Computed properties of W3Zr5Si6Ge2 (Pmm2)

W3Zr5Si6Ge2 was derived from W3Ti5Si6Ge2 (Pmm2; itself made from TiSi by substitution) by replacing Ti by Zr.

How was it computed?
We optimised the atoms and lattice with plane-wave PBEsol in GPAW, keeping the symmetry. We then ran r2SCAN+rVV10 (VASP) on the result.

Computing times, on virtual CPUs of a shared server
Method | k-points | One run
PBEsol (GPAW) | 10×4×3 | 3 min on 8 CPUs
r2SCAN+rVV10 (VASP) | 10×4×3 | not given
One run is the wall time to compute the 16-atom cell from scratch, at fixed geometry with those k-points, plus any analysis of its bands, orbitals and charges, which differs between methods.

A machine-learned potential finds that this structure, once disturbed, distorts and gains at least 80 meV per atom. The density of states is a broadened average over interpolated bands, and can be 20% or more from the value at the Fermi level itself.

Where are the atoms?
Orthorhombic, Pmm2 (No. 25), with a = 3.449 Å, b = 7.853 Å, c = 9.908 Å
Si 2g (0, 0.260, 0.299), 2g (0, 0.256, 0.801), 2h (1/2, 0.232, 0.553)
Zr 1c (1/2, 0, 0.257), 1a (0, 0, 0.007), 1b (0, 1/2, 0.499), 1d (1/2, 1/2, 0.752), 1c (1/2, 0, 0.751)
Ge 2h (1/2, 0.265, 0.049)
W 1b (0, 1/2, 0.997), 1d (1/2, 1/2, 0.247), 1a (0, 0, 0.491)

What does the calculation predict?
Property | PBEsol | r2SCAN+rVV10
Formation energy (eV/atom) | −0.325 | n/a
Volume per atom (Å³) | 16.77 | n/a
Density of states within 0.4 eV of E_F (states/eV per atom) | 0.49 | 0.44

It has no band gap in PBEsol, and the states at the Fermi level are mainly Zr d and W d. The machine-learned potential PET-MAD-S 1.6 has no result, as it relaxes the crystal to another structure.